Relaxed structures: WS2

One point defect at a time was put into WS2: S vacancy; H interstitial. The perfect cell has 24 atoms. Its lattice was held, and the atoms relaxed.

A neutral H interstitial in WS2 (P63/mmc), 24-atom cell, relaxed in PBE+D3(BJ) (VASP):
{"group": "P-6m2", "cell": {"a": 6.307, "c": 12.131}, "sites": [["H", "1b", 0, 0, 0.5], ["S", "2h", "1/3", "2/3", 0.13], ["S", "2i", "2/3", "1/3", 0.3631], ["S", "6n", 0.1677, 0.3355, 0.3694], ["S", "6n", 0.3333, 0.1667, 0.1299], ["W", "1d", "1/3", "2/3", 0.5], ["W", "1e", "2/3", "1/3", 0], ["W", "3j", 0.1667, 0.3335, 0], ["W", "3k", 0.3491, 0.1745, 0.5]]}
